Computed properties of ZrNbN2 (P-3m1)

This crystal was built from ZrMoN2 (P-3m1; itself made from MoN by substitution) by replacing Mo by Nb.

How was it computed?
The geometry is from PBEsol (VASP, 520 eV cutoff) under symmetry constraints. Values from the machine-learned potential PET-OMat-S follow a separate relaxation.

Computing times, on virtual CPUs of a shared server
Method | k-points | One run
PBEsol (VASP) | 16×16×7 | 1.8 min on 1 CPU
PET-OMat-S | n/a | under 1 s on 1 CPU
One run is the wall time to compute the 4-atom cell from scratch, at fixed geometry with those k-points, plus any analysis of its bands, orbitals and charges, which differs between methods.

The density of states is a broadened average over interpolated bands, and can be 20% or more from the value at the Fermi level itself. The Fermi velocity is from interpolated bands, which at times puts it 10 to 20% too low.

What does the calculation predict?
Property | PBEsol | PET-OMat-S
Formation energy (eV/atom) | −1.341 | −1.149
Volume per atom (Å³) | 11.40 | 11.89
Bulk modulus (GPa) | n/a | 247
Density of states at E_F (states/eV per atom) | 0.49 | n/a
Mean Fermi velocity (10⁵ m/s) | 4.1 | n/a

It has no band gap in PBEsol, and the states at the Fermi level are mainly Nb d and Zr d.

What has been measured?
A sample of this composition has been made, with a cell that fits Fm-3m (Duwez et al., 1950).

What is known of its stability?
At 0 K, PET-OMat-S finds it unstable, with imaginary vibration in a supercell of 16 atoms (down to 75i cm⁻¹).

Where are the atoms?
The crystal is trigonal (P-3m1). Its primitive cell in JSON:
{"lattice_angstrom": [[3.0132, 0.0, 0.0], [-1.5066, 2.6095, 0.0], [0.0, 0.0, 5.7994]], "species": ["N", "N", "Zr", "Nb"], "fractional": [[0.6667, 0.3333, 0.2622], [0.3333, 0.6667, 0.7378], [0.0, 0.0, 0.0], [0.0, 0.0, 0.5]]}